Relaxed structures: SnSSe

Sheets with different numbers of layers were taken from layered SnSSe, stacked as in the bulk. Each sheet stands free in vacuum, and its atoms and in-plane lattice relaxed.

SnSSe (Cm), relaxed in PBE+D3(BJ) (GPAW):
{"group": "Cm", "cell": {"a": 13.568, "b": 3.753, "c": 8.741, "beta": 103.6}, "sites": [["S", "2a", 0.1973, 0.5, 0.6366], ["S", "2a", 0.3066, 0, 0.3625], ["S", "2a", 0.4698, 0.5, 0.6924], ["Se", "2a", 0.024, 0, 0.3159], ["Se", "2a", 0.1458, 0.5, 0.017], ["Se", "2a", 0.3538, 0, 0.9784], ["Sn", "2a", 0.1697, 0.5, 0.3356], ["Sn", "2a", 0.3333, 0, 0.6639], ["Sn", "2a", 0.4997, 0.5, 0.9977]]}

A sheet of SnSSe (Cm), 2 layers, relaxed in PBE+D3(BJ) (GPAW):
18
Lattice="9.8884 0.0002 0 -0.7102 3.6796 0 0 0 22.1782" pbc="T T F"
Se 0.699 2.043 6.478
S 4.262 0.823 6.648
S 7.023 3.264 6.669
Sn 6.327 1.221 8.131
Sn 2.85 2.458 8.106
Sn 9.155 3.675 8.096
S 4.919 2.858 9.584
Se 2.128 0.411 9.713
Se 8.456 1.632 9.729
Se 6.993 3.258 12.456
S 4.183 0.807 12.6
S 0.679 2.039 12.574
Sn 2.758 2.441 14.041
Sn 9.163 3.677 14.042
Sn 6.284 1.213 14.086
S 2.065 0.399 15.497
Se 8.459 1.633 15.668
Se 4.852 2.845 15.698
